Computed properties of KO2Cl (C2/c)

KO2Cl was modelled from NaO2Cl (C2/c) by replacing Na by K.

How was it computed?
We optimised the atoms and lattice with plane-wave PBEsol in our DFT code, keeping the symmetry. For comparison we relaxed it with the hybrid HSE06 (our DFT code) and the machine-learned potential MACE-MPA-0.

Computing times, on virtual CPUs of a shared AMD EPYC server
Method | k-points | One run
PBEsol (our DFT code) | 6×6×5 | 32 s on 1 CPU
r2SCAN (our DFT code) | 6×6×5 | 24 s on 1 CPU
DD-r2SCANH (our DFT code) | 4×4×3 | 90 s on 1 CPU
HSE06 (our DFT code) | 4×4×3 | 57 s on 1 CPU
HSE06 (Quantum ESPRESSO) | 4×4×3 | not given
HSE06+BSE (VASP) | 6×6×4 | not given
MACE-MPA-0 | n/a | under 1 s on 1 CPU
One run is the wall time to compute the 8-atom cell from scratch, at fixed geometry with those k-points, plus any analysis of its bands, orbitals and charges, which differs between methods. One run of DD-r2SCANH (our DFT code) leaves out the run for its permittivity. Semilocal runs correct the energies, forces and stresses of HSE06 (our DFT code) for a coarse k-mesh, and a single run's time leaves them out. The time of a method with +BSE in its name includes its semilocal bands and screening, but not the run whose gap it borrows.

The HSE06 k-mesh is coarse, which can put its gap about 0.05 eV off.

Where are the atoms?
The crystal is monoclinic (C2/c). Its primitive cell in extended XYZ format, in Å:
8
Lattice="-1.5556 -3.5336 -3.2144 -1.5556 3.5336 -3.2144 7.1665 0 -0.2606" pbc="T T T"
O -0.826 -2.016 -4.015
O 4.881 2.016 -2.675
O 1.298 -2.016 -2.544
O 2.758 2.016 -4.145
K 3.819 -2.54 -3.41
K 0.236 2.54 -3.28
Cl 3.819 1.118 -3.41
Cl 0.236 -1.118 -3.28

K has 6 O at 2.72 to 2.82 Å.

What does the calculation predict?
Band gap (eV): PBEsol gives 2.70, HSE06 gives 4.70
Formation energy (eV/atom): PBEsol gives −0.761, HSE06 gives −0.658, MACE-MPA-0 gives −0.885
Volume per atom (Å³): PBEsol gives 20.71, HSE06 gives 21.64, MACE-MPA-0 gives 21.38
Mean static permittivity: PBEsol gives 4.4
Harmonic-mean electron mass (m_e): PBEsol gives 1.878

In PBEsol the gap is direct; the valence edge is mainly O p and Cl p; the conduction edge is mainly O p and Cl p. The hybrid DD-r2SCANH in our DFT code disagrees on the band gap, giving 7.63 eV. Local-orbital PBEsol+D3 in the program SIESTA has no result, as its relaxation didn't settle in 14 steps. Excitons were added by the Bethe-Salpeter equation (HSE06+BSE, in VASP), on r2SCAN bands moved rigidly to the gap of HSE06. In tests, such excitons' binding energies lay 10 to 90% above those of published calculations. The ions are held still. In a polar crystal their screening weakens the real binding, at times severalfold if it is well under 1 eV. HSE06's gap is often 1 to 3 eV too narrow in a wide-gap crystal, and about 1 eV in a thin film, which puts the excitons too low by as much, and an index up to 15% too high. In HSE06+BSE, the lowest direct exciton's binding energy is 3.71 eV and the lowest bright exciton's energy is 3.40 eV. The binding energy counts from the smallest direct gap, and that exciton is dark or weak. The cohesive energies that follow leave out zero-point motion and spin-orbit coupling. Auxiliary-field quantum Monte Carlo (AFQMC, in our DFT code with VASP) gives a cohesive energy of 2.66 ± 0.09 eV/atom at the PBEsol geometry, while PBEsol gives 3.07, r2SCAN gives 2.69, Hartree-Fock gives 0.86 and the RPA on Hartree-Fock's orbitals gives 2.24.

What is known of its stability?
At 0 K, PBEsol finds it unstable against strain.